GeSn2Te2Se (C2)

GeSn2Te2Se was built from PbSn2Te3 (Immm) by replacing 33.3% of the Te by Se in an ordered pattern, then replacing Pb by Ge.

Our DFT code relaxed the cell in r2SCAN, with our DFT code's soft PAW datasets, plane waves to 500 eV, Gaussian smearing of 0.1 eV. That geometry also served for the hybrid HSE06 (our DFT code) and the hybrid HISS+SOC (our DFT code). A copy was also relaxed with PBEsol (our DFT code).

Computing times, on virtual CPUs of a shared AMD EPYC server
Method | k-points | One run
r2SCAN (our DFT code) | 5×5×5 | 4.2 min on 2 CPUs
r2SCAN (GPAW) | 5×5×5 | not given
PBEsol (our DFT code) | 5×5×5 | 2.8 min on 1 CPU
r2SCAN+SOC (our DFT code) | 5×5×5 | 2.7 min on 8 CPUs
HISS+SOC (our DFT code) | 3×3×3 | 4.5 min on 8 CPUs
HSE06 (our DFT code) | 5×5×5 | 1.7 min on 12 CPUs
One run is the wall time to compute the 12-atom cell from scratch, at fixed geometry with those k-points, plus any analysis of its bands, orbitals and charges, which differs between methods.

A machine-learned potential finds that this structure, once disturbed, distorts and gains at least 9 meV per atom. HISS is a doubly range-separated hybrid on PBE, with exact exchange only at middle range.

data_GeSn2Te2Se
_symmetry_space_group_name_H-M 'C2'
_symmetry_Int_Tables_number 5
_cell_length_a 7.481
_cell_length_b 13.666
_cell_length_c 7.505
_cell_angle_alpha 90
_cell_angle_beta 110.74
_cell_angle_gamma 90
loop_
_atom_site_label
_atom_site_fract_x
_atom_site_fract_y
_atom_site_fract_z
Sn1 0.2307 0.0986 0.7422
Sn2 0.2443 0.9309 0.2401
Se1 0 0.2396 0.5
Te1 0 0.7422 0
Te2 0 0.8916 0.5
Te3 0 0.3978 0
Te4 0 0.5824 0.5
Se2 0 0.0688 0
Ge1 0.2468 0.2593 0.2548

Ge has 1 Se at 3.05 and 4 Te at 2.79 to 3.22 Å.

At 0 K, the machine-learned potential PET-OMat-S finds it unstable, with imaginary vibration at the zone centre (down to 83i cm⁻¹).

Property | Method and value
Band gap (eV) | r2SCAN gives 0.17, HSE06 gives 0.33, PBEsol gives 0.00, HISS+SOC gives 0.41
Formation energy (eV/atom) | r2SCAN gives −0.208, PBEsol gives −0.249
Volume per atom (Å³) | r2SCAN gives 29.90, PBEsol gives 28.00
Harmonic-mean electron mass (m_e) | HSE06 gives 0.148

The r2SCAN gap is so narrow that the bands may be crossed or inverted.